Crystal record: Tl2PbSnF6 (P4/mmm)

Tl2PbSnF6 was derived from Cs2PbSnF6 (P4/mmm; itself made from CsPbI3 by substitution) by replacing Cs by Tl.

VASP relaxed the cell in r2SCAN, with PBE PAW potentials (F, Sn_d, Tl_d, Pb_d), a 520 eV cutoff, Gaussian smearing of 0.02 eV. That geometry also served for the hybrid HSE06@PBE (GPAW). A copy was also relaxed with PBEsol (GPAW) and the machine-learned potential SevenNet-0.

Computing times, on virtual CPUs of a shared Intel Xeon server
Method | k-points | One run
r2SCAN (VASP) | 5×5×3 | not given
r2SCAN (GPAW) | 5×5×3 | 3.4 min on 2 CPUs
PBEsol (GPAW) | 5×5×3 | 2.2 min on 2 CPUs
mBJ (VASP) | 5×5×3 | not given
HSE06@PBE (GPAW) | 3×3×2 | 2.1 min on 2 CPUs
SevenNet-0 | n/a | under 1 s on 1 CPU
One run is the wall time to compute the 10-atom cell from scratch, at fixed geometry with those k-points, plus any analysis of its bands, orbitals and charges, which differs between methods.

A machine-learned potential finds that this structure, once disturbed, distorts and gains at least 67 meV per atom. Spin-orbit coupling is left out of the properties listed below, though the crystal holds Pb and Tl.

Property | Method and value
Band gap (eV) | r2SCAN gives 0.98, HSE06@PBE gives 1.48, PBEsol gives 0.66
Formation energy (eV/atom) | r2SCAN gives −2.139, PBEsol gives −1.930, SevenNet-0 gives −2.019
Volume per atom (Å³) | r2SCAN gives 20.96, PBEsol gives 20.61, SevenNet-0 gives 21.82
Harmonic-mean hole mass (m_e) | r2SCAN gives 0.28, PBEsol gives 0.24

In r2SCAN the gap is direct; the valence edge is mainly F p and Sn s; the conduction edge is mainly Tl p and F p.

At 0 K, SevenNet-0 finds it unstable, with imaginary vibration at the zone centre (down to 135i cm⁻¹).

The crystal is tetragonal (P4/mmm). Its primitive cell in POSCAR format:
Tl2PbSnF6
1.0
4.7212 0 0
0 4.7212 0
0 0 9.4055
F Sn Tl Pb
6 1 2 1
Direct
0 0.5 0
0.5 0 0
0 0 0.2431
0 0.5 0.5
0.5 0 0.5
0 0 0.7569
0 0 0
0.5 0.5 0.2428
0.5 0.5 0.7572
0 0 0.5

Sn has 6 F at 2.29 to 2.36 Å; Pb has 6 F at 2.36 to 2.42 Å.